Relaxed structures: ScTaB4

Biaxial strain was applied to ScTaB4 in the (001) plane. Positive strain is tensile. Indices refer to the conventional cell of the ordered crystal (Pmmm). On the hexagonal axes of the simpler crystal in which Sc and Ta aren't told apart, (001) is of the type {10-10}. The atoms and the rest of the lattice relaxed, so that the only stress is the imposed one.

ScTaB4 (Pmmm), -0.5% biaxial strain in the (001) plane, relaxed in PBE (VASP):
{"group": "Pmmm", "cell": {"a": 3.084, "b": 3.378, "c": 5.392}, "sites": [["B", "2r", 0, 0.5, 0.3319], ["B", "2t", 0.5, 0.5, 0.1659], ["Sc", "1d", 0.5, 0, 0.5], ["Ta", "1a", 0, 0, 0]]}

ScTaB4 (Pmmm), -1% biaxial strain in the (001) plane, relaxed in PBE (VASP):
{"group": "Pmmm", "cell": {"a": 3.068, "b": 3.361, "c": 5.401}, "sites": [["B", "2r", 0, 0.5, 0.3319], ["B", "2t", 0.5, 0.5, 0.1659], ["Sc", "1d", 0.5, 0, 0.5], ["Ta", "1a", 0, 0, 0]]}

ScTaB4 (Pmmm), -1.5% biaxial strain in the (001) plane, relaxed in PBE (VASP):
{"group": "Pmmm", "cell": {"a": 3.053, "b": 3.344, "c": 5.409}, "sites": [["B", "2r", 0, 0.5, 0.3319], ["B", "2t", 0.5, 0.5, 0.166], ["Sc", "1d", 0.5, 0, 0.5], ["Ta", "1a", 0, 0, 0]]}

ScTaB4 (Pmmm), -1.5% biaxial strain in the (001) plane, other dimensions held, relaxed in PBE (VASP):
{"group": "Pmmm", "cell": {"a": 3.053, "b": 3.344, "c": 5.384}, "sites": [["B", "2r", 0, 0.5, 0.3321], ["B", "2t", 0.5, 0.5, 0.1661], ["Sc", "1d", 0.5, 0, 0.5], ["Ta", "1a", 0, 0, 0]]}
